Relaxed structures: Cu2HgSnS4

In Cu2HgSnS4, one Sn atom in 5 was replaced by Ag, Cd or Te. All runs used one cell of 40 atoms, in which the atoms and the lattice relaxed.

Ag substituting for Sn in Cu2HgSnS4 (I-42m), 1 in 5, relaxed in r2SCAN:
{"group": "I-4", "cell": {"a": 12.398, "c": 11.027}, "sites": [["Ag", "2b", 0, 0, 0.5], ["Cu", "2c", 0, 0.5, 0.25], ["Cu", "2d", 0, 0.5, 0.75], ["Cu", "8g", 0.0963, 0.797, 0.7535], ["Cu", "8g", 0.1033, 0.8003, 0.2461], ["Hg", "2a", 0, 0, 0], ["Hg", "8g", 0.0931, 0.2818, 0.5071], ["S", "8g", 0.0471, 0.6483, 0.8636], ["S", "8g", 0.0471, 0.1398, 0.6521], ["S", "8g", 0.053, 0.158, 0.1383], ["S", "8g", 0.0538, 0.6496, 0.3587], ["S", "8g", 0.2454, 0.7475, 0.6392], ["Sn", "8g", 0.1006, 0.3031, 0.9989]]}

Ag substituting for Sn in Cu2HgSnS4 (I-42m), 1 in 5, relaxed in PBEsol:
{"group": "I-4", "cell": {"a": 12.269, "c": 10.971}, "sites": [["Ag", "2b", 0, 0, 0.5], ["Cu", "2c", 0, 0.5, 0.25], ["Cu", "2d", 0, 0.5, 0.75], ["Cu", "8g", 0.0967, 0.7979, 0.7527], ["Cu", "8g", 0.1027, 0.8004, 0.2468], ["Hg", "2a", 0, 0, 0], ["Hg", "8g", 0.0945, 0.2845, 0.5067], ["S", "8g", 0.0471, 0.1398, 0.6499], ["S", "8g", 0.0484, 0.6486, 0.8611], ["S", "8g", 0.0523, 0.1562, 0.1408], ["S", "8g", 0.0525, 0.6502, 0.3571], ["S", "8g", 0.2462, 0.7486, 0.6414], ["Sn", "8g", 0.1006, 0.3026, 0.9991]]}

Cd substituting for Sn in Cu2HgSnS4 (I-42m), 1 in 5, relaxed in r2SCAN:
{"group": "I-4", "cell": {"a": 12.444, "c": 11.007}, "sites": [["Cd", "2b", 0, 0, 0.5], ["Cu", "2c", 0, 0.5, 0.25], ["Cu", "2d", 0, 0.5, 0.75], ["Cu", "8g", 0.0985, 0.7978, 0.753], ["Cu", "8g", 0.1017, 0.7991, 0.2466], ["Hg", "2a", 0, 0, 0], ["Hg", "8g", 0.0945, 0.2879, 0.5066], ["S", "8g", 0.0451, 0.6492, 0.863], ["S", "8g", 0.0486, 0.1441, 0.6508], ["S", "8g", 0.0528, 0.1573, 0.1392], ["S", "8g", 0.0545, 0.6489, 0.3583], ["S", "8g", 0.2461, 0.7475, 0.639], ["Sn", "8g", 0.1012, 0.3021, 0.9993]]}

Cd substituting for Sn in Cu2HgSnS4 (I-42m), 1 in 5, relaxed in PBEsol:
{"group": "I-4", "cell": {"a": 12.315, "c": 10.956}, "sites": [["Cd", "2b", 0, 0, 0.5], ["Cu", "2c", 0, 0.5, 0.25], ["Cu", "2d", 0, 0.5, 0.75], ["Cu", "8g", 0.0987, 0.7981, 0.7528], ["Cu", "8g", 0.1014, 0.7992, 0.2468], ["Hg", "2a", 0, 0, 0], ["Hg", "8g", 0.0953, 0.2894, 0.5058], ["S", "8g", 0.0466, 0.6491, 0.8608], ["S", "8g", 0.0487, 0.1446, 0.6503], ["S", "8g", 0.0522, 0.1556, 0.1413], ["S", "8g", 0.0532, 0.6495, 0.3566], ["S", "8g", 0.2469, 0.7489, 0.6411], ["Sn", "8g", 0.1013, 0.3018, 0.9993]]}

Te substituting for Sn in Cu2HgSnS4 (I-42m), 1 in 5, relaxed in r2SCAN:
{"group": "I-4", "cell": {"a": 12.462, "c": 11.072}, "sites": [["Cu", "2c", 0, 0.5, 0.25], ["Cu", "2d", 0, 0.5, 0.75], ["Cu", "8g", 0.1004, 0.798, 0.7561], ["Cu", "8g", 0.1016, 0.7962, 0.2439], ["Hg", "2a", 0, 0, 0], ["Hg", "8g", 0.0953, 0.2907, 0.5047], ["S", "8g", 0.0456, 0.6488, 0.8625], ["S", "8g", 0.0501, 0.1472, 0.659], ["S", "8g", 0.0523, 0.1579, 0.1376], ["S", "8g", 0.0545, 0.6486, 0.3589], ["S", "8g", 0.245, 0.7473, 0.6379], ["Sn", "8g", 0.1003, 0.3026, 0.9991], ["Te", "2b", 0, 0, 0.5]]}

Te substituting for Sn in Cu2HgSnS4 (I-42m), 1 in 5, relaxed in PBEsol:
{"group": "I-4", "cell": {"a": 12.346, "c": 11.004}, "sites": [["Cu", "2c", 0, 0.5, 0.25], ["Cu", "2d", 0, 0.5, 0.75], ["Cu", "8g", 0.1008, 0.7962, 0.2446], ["Cu", "8g", 0.1011, 0.7983, 0.7556], ["Hg", "2a", 0, 0, 0], ["Hg", "8g", 0.096, 0.2916, 0.5038], ["S", "8g", 0.0472, 0.6486, 0.8603], ["S", "8g", 0.0502, 0.1481, 0.6586], ["S", "8g", 0.0517, 0.1563, 0.1396], ["S", "8g", 0.0533, 0.6489, 0.3572], ["S", "8g", 0.246, 0.7482, 0.6402], ["Sn", "8g", 0.1001, 0.3024, 0.999], ["Te", "2b", 0, 0, 0.5]]}
